Crystal record: Ta3Ti3Ir2 (R32)

This crystal was derived from Ti3Ir (Pm-3n) by replacing 50% of the Ti by Zr in an ordered pattern, then replacing Zr by Ta.

Method
Structure relaxed by r2SCAN in our DFT code. Relaxed separately: the hybrid HSE06 (our DFT code), the machine-learned potential MACE-MPA-0 and the hybrid HISS (our DFT code).

Computing times, on virtual CPUs of a shared AMD EPYC server
Method | k-points | One run
r2SCAN (our DFT code) | 8×8×8 | 1.7 min on 1 CPU
r2SCAN (VASP) | 8×8×8 | not given
OFR2 (VASP) | 8×8×8 | not given
r2SCAN+rVV10 (our DFT code) | 8×8×8 | 78 s on 1 CPU
HSE06 (our DFT code) | 7×7×7 | 3.7 min on 8 CPUs
HISS (our DFT code) | 7×7×7 | 2.9 min on 8 CPUs
MACE-MPA-0 | n/a | under 1 s on 1 CPU
PBEsol+DMFT (w2dynamics) | 8×8×8 | not given
One run is the wall time to compute the 8-atom cell from scratch, at fixed geometry with those k-points, plus any analysis of its bands, orbitals and charges, which differs between methods. DMFT's k-points and times are for primitive cells, which can have fewer atoms, and one run covers its bands and all the iterations of its loop.

HSE06 tends to make a metal's bands too wide and its moments too large, so a GGA is often nearer to measurement. HISS tends to make a metal's bands too wide and its moments too large, so a GGA is often nearer to measurement. HISS is a doubly range-separated hybrid on PBE, with exact exchange only at middle range. The density of states is a broadened average over interpolated bands, and can be 20% or more from the value at the Fermi level itself.

Structure
The crystal is trigonal (R32). Its primitive cell in fractional coordinates:
a, b, c = 5.06, 5.06, 5.06 Å; α, β, γ = 90.13°, 89.87°, 90.13°
Ti 0.25 0.997 0.497
Ti 0.497 0.75 0.003
Ti 0.003 0.503 0.25
Ta 0.75 0.9965 0.4965
Ta 0.4965 0.25 0.0035
Ta 0.0035 0.5035 0.75
Ir 0.9971 0.0029 0.9971
Ir 0.5029 0.4971 0.5029

Properties
Method | Formation energy (eV/atom) | Volume per atom (Å³) | Bulk modulus (GPa) | Density of states at E_F (states/eV per atom)
r2SCAN | −0.596 | 16.20 | n/a | 0.68
HSE06 | −0.638 | 16.10 | n/a | 0.51
MACE-MPA-0 | −0.504 | 16.32 | 208 | n/a
HISS | n/a | 15.99 | n/a | 0.51

It has no band gap in r2SCAN, and the states at the Fermi level are mainly Ti d and Ta d. It has none in HSE06 or HISS either. Dynamical mean-field theory (PBEsol+DMFT in w2dynamics; U = 3.7 eV and J = 0.57 eV on Ti d) describes the paramagnet at 600 K. Such results depend on U and J. The paramagnet is a Fermi liquid. It has a mass enhancement of 1.1 and no large unscreened d moment.

Stability
At 0 K, MACE-MPA-0 finds no imaginary vibration in a supercell of 64 atoms.